Relaxed structures: GaAlP2

In GaAlP2, a fraction x of the Ga atoms was replaced by In. Every composition used one cell of 12 atoms with 3 of these sites, and the atoms and the lattice relaxed.

InGa2Al3P6 (Cm), relaxed in PBE (VASP):
{"group": "Cm", "cell": {"a": 6.832, "b": 11.837, "c": 6.824, "beta": 109.47}, "sites": [["Al", "2a", 0.4988, 0, 0.4992], ["Al", "4b", 0.4996, 0.3305, 0.4994], ["Ga", "4b", 0.0005, 0.334, 0.0001], ["In", "2a", 0.0006, 0, 0.0003], ["P", "2a", 0.1068, 0.5, 0.8682], ["P", "2a", 0.1296, 0, 0.3962], ["P", "4b", 0.1252, 0.3344, 0.3742], ["P", "4b", 0.1318, 0.1763, 0.8694]]}

In2GaAl3P6 (Cm), relaxed in PBE (VASP):
{"group": "Cm", "cell": {"a": 6.922, "b": 11.994, "c": 6.917, "beta": 109.45}, "sites": [["Al", "2a", 0.0001, 0.5, 0.4998], ["Al", "4b", 0.499, 0.3363, 0.4991], ["Ga", "2a", 0.0001, 0, 0.9991], ["In", "4b", 0.001, 0.3325, 0.0015], ["P", "2a", 0.1252, 0, 0.3715], ["P", "2a", 0.1372, 0.5, 0.8646], ["P", "4b", 0.1137, 0.1574, 0.8627], ["P", "4b", 0.13, 0.3322, 0.3942]]}

InAlP2 (Cm), relaxed in PBE (VASP):
{"group": "Cm", "cell": {"a": 7.011, "b": 4.048, "c": 7.024, "beta": 109.43}, "sites": [["Al", "2a", 0.0001, 0.5, 0.5005], ["In", "2a", 0.4994, 0.5, 0.9981], ["P", "2a", 0.3695, 0.5, 0.6087], ["P", "2a", 0.381, 0, 0.1428]]}
